Relaxed structures: Ba2Rh3IrSn4

One point defect at a time was put into Ba2Rh3IrSn4: Rh vacancy (4-fold site); Ir interstitial. The perfect cell has 30 atoms. Its lattice was held, and the atoms relaxed.

Ba2Rh3IrSn4 (P-4m2), relaxed in r2SCAN:
{"group": "P-4m2", "cell": {"a": 4.593, "c": 11.054}, "sites": [["Ba", "2g", 0, 0.5, 0.754], ["Ir", "1b", 0.5, 0.5, 0], ["Rh", "1a", 0, 0, 0], ["Rh", "2g", 0, 0.5, 0.3728], ["Sn", "1c", 0.5, 0.5, 0.5], ["Sn", "1d", 0, 0, 0.5], ["Sn", "2g", 0, 0.5, 0.1222]]}

Ba2Rh3IrSn4 (P-4m2), relaxed in PBEsol:
{"group": "P-4m2", "cell": {"a": 4.554, "c": 10.934}, "sites": [["Ba", "2g", 0, 0.5, 0.7545], ["Ir", "1b", 0.5, 0.5, 0], ["Rh", "1a", 0, 0, 0], ["Rh", "2g", 0, 0.5, 0.3719], ["Sn", "1c", 0.5, 0.5, 0.5], ["Sn", "1d", 0, 0, 0.5], ["Sn", "2g", 0, 0.5, 0.1244]]}

A neutral Rh vacancy (4-fold site) in Ba2Rh3IrSn4 (P-4m2), 30-atom cell, relaxed in r2SCAN:
{"group": "C222", "cell": {"a": 6.496, "b": 19.488, "c": 11.054}, "sites": [["Ba", "4k", 0.25, 0.25, 0.7511], ["Ba", "8l", 0.2407, 0.4179, 0.2417], ["Ir", "2b", 0, 0.5, 0], ["Ir", "4g", 0, 0.1744, 0], ["Rh", "4g", 0, 0.3318, 0], ["Rh", "4k", 0.25, 0.25, 0.3787], ["Rh", "8l", 0.2456, 0.0817, 0.6333], ["Sn", "2c", 0, 0.5, 0.5], ["Sn", "2d", 0, 0, 0.5], ["Sn", "4h", 0, 0.1643, 0.5], ["Sn", "4h", 0, 0.3368, 0.5], ["Sn", "4k", 0.25, 0.25, 0.1299], ["Sn", "8l", 0.235, 0.0825, 0.8932]]}

A neutral Rh vacancy (4-fold site) in Ba2Rh3IrSn4 (P-4m2), 30-atom cell, relaxed in PBEsol:
{"group": "C222", "cell": {"a": 6.44, "b": 19.319, "c": 10.934}, "sites": [["Ba", "4k", 0.25, 0.25, 0.751], ["Ba", "8l", 0.2384, 0.4179, 0.241], ["Ir", "2b", 0, 0.5, 0], ["Ir", "4g", 0, 0.1755, 0], ["Rh", "4g", 0, 0.3315, 0], ["Rh", "4k", 0.25, 0.25, 0.3794], ["Rh", "8l", 0.2453, 0.0814, 0.6358], ["Sn", "2c", 0, 0.5, 0.5], ["Sn", "2d", 0, 0, 0.5], ["Sn", "4h", 0, 0.1638, 0.5], ["Sn", "4h", 0, 0.3372, 0.5], ["Sn", "4k", 0.25, 0.25, 0.1337], ["Sn", "8l", 0.2324, 0.0824, 0.8918]]}

A neutral Ir interstitial in Ba2Rh3IrSn4 (P-4m2), 30-atom cell, relaxed in r2SCAN:
31
Lattice="4.5934 4.5934 0 -9.1868 4.5934 0 0 0 11.0539" pbc="T T T"
Ir -2.246 2.24 0.002
Ir -2.348 6.946 0.002
Sn 2.259 4.51 1.305
Sn -2.297 4.593 1.273
Sn -6.852 4.677 1.305
Ba -4.593 2.297 2.706
Ba -0.449 2.279 2.786
Ir 2.297 2.297 2.846
Ba -4.144 6.907 2.786
Rh -6.866 4.613 4.18
Rh -2.297 4.593 4.15
Rh 2.273 4.574 4.18
Sn 0 0 5.585
Sn -2.375 2.291 5.605
Sn 2.297 2.297 5.584
Sn -4.567 4.545 5.561
Sn -0.026 4.641 5.561
Sn -2.219 6.896 5.605
Rh -0.032 2.327 6.893
Rh -4.561 6.86 6.893
Rh -4.593 2.297 7.079
Ba -6.875 4.606 8.334
Ba 2.282 4.581 8.334
Ba -2.297 4.593 8.372
Sn 0.023 2.263 9.639
Sn -4.617 6.923 9.639
Sn -4.593 2.297 9.791
Rh 0 0 11.036
Ir 2.297 2.297 10.982
Rh -0.013 4.542 11.011
Rh -4.58 4.645 11.011

A neutral Ir interstitial in Ba2Rh3IrSn4 (P-4m2), 30-atom cell, relaxed in PBEsol:
31
Lattice="4.5536 4.5536 0 -9.1073 4.5536 0 0 0 10.9339" pbc="T T T"
Sn 2.229 4.494 1.308
Sn -6.783 4.613 1.308
Sn -2.277 4.554 1.301
Ba -4.554 2.277 2.679
Ba -0.449 2.256 2.75
Ir 2.277 2.277 2.815
Ba -4.105 6.852 2.75
Rh 2.254 4.539 4.123
Rh -6.808 4.568 4.123
Rh -2.277 4.554 4.08
Sn 0 0 5.522
Sn -2.351 2.275 5.539
Sn 2.277 2.277 5.542
Sn -4.526 4.51 5.497
Sn -0.027 4.597 5.497
Sn -2.203 6.832 5.539
Rh -0.035 2.306 6.828
Rh -4.519 6.801 6.828
Rh -4.554 2.277 7.004
Ba -6.811 4.557 8.25
Ba -2.277 4.554 8.285
Ba 2.258 4.551 8.25
Sn 0.032 2.239 9.51
Sn -4.586 6.868 9.51
Sn -4.554 2.277 9.671
Rh 0 0 10.922
Ir -2.217 2.235 10.931
Ir 2.277 2.277 10.88
Rh -0.025 4.497 10.89
Rh -4.529 4.611 10.89
Ir -2.336 6.872 10.931
